Crystal record: FeNi5Al (P4/mmm)

This crystal was built from MnAu5Al (P4/mmm) by replacing Au by Ni, then replacing Mn by Fe.

How was it computed?
Our DFT code relaxed the cell in PBEsol, with our DFT code's soft PAW datasets, plane waves to 420 eV, Gaussian smearing of 0.1 eV. A copy was also relaxed with the machine-learned potential PET-OMat-S and r2SCAN (our DFT code).

Computing times, on virtual CPUs of a shared AMD EPYC server
Method | k-points | One run
PBEsol (our DFT code) | 7×7×7 | 2 min on 1 CPU
r2SCAN (our DFT code) | 7×7×7 | 1.8 min on 2 CPUs
TM (VASP) | 7×7×7 | not given
PET-OMat-S | n/a | under 1 s on 1 CPU
PBEsol+DMFT (w2dynamics) | 14×14×8 | not given
One run is the wall time to compute the 14-atom cell from scratch, at fixed geometry with those k-points, plus any analysis of its bands, orbitals and charges, which differs between methods. DMFT's k-points and times are for primitive cells, which can have fewer atoms, and one run covers its bands and all the iterations of its loop.

Bulk FeNi5Al was computed with one antiparallel order, which can lower its symmetry. At its relaxed geometry under PBEsol, the parallel order ends about 280 meV per magnetic atom lower, so the moment, gap and stability given are not the ground state's.

Where are the atoms?
The crystal is tetragonal (P4/mmm). Its 14-atom cell in extended XYZ format, in Å:
14
Lattice="-3.469 -3.469 0 -3.469 3.469 0 -3.469 0 -6.82" pbc="T T T"
Al -5.204 -1.735 -3.41
Al -5.204 1.735 -3.41
Fe 0 0 0
Fe -3.469 0 0
Ni -1.735 -1.735 0
Ni -6.938 -1.735 -5.088
Ni -3.469 1.735 -1.732
Ni -8.673 0 -5.088
Ni -1.735 0 -1.732
Ni -1.735 1.735 0
Ni -6.938 1.735 -5.088
Ni -3.469 -1.735 -1.732
Ni -5.204 0 -5.088
Ni -5.204 0 -1.732

What does the calculation predict?
Property | PBEsol | PET-OMat-S | r2SCAN
Formation energy (eV/atom) | −0.020 | −0.074 | n/a
Spin moment per atom (μB) | 0.00 | n/a | 0.11
Volume per atom (Å³) | 11.72 | 12.12 | n/a
Bulk modulus (GPa) | 170 | 150 | n/a

It has no band gap in PBEsol, and the states at the Fermi level are mainly Ni d. Dynamical mean-field theory (PBEsol+DMFT in w2dynamics; U = 6.6 eV and J = 0.82 eV on Fe d; U = 8.5 eV and J = 0.93 eV on Ni d) describes the paramagnet at 600 K. Such results depend on U and J. The paramagnet is a bad metal, in which d electrons of Fe scatter too strongly to form quasiparticles, so it has no mass enhancement. It has unscreened d moments of up to 2.4 μB.

What is known of its stability?
At 0 K, PBEsol finds no imaginary vibration at the zone centre.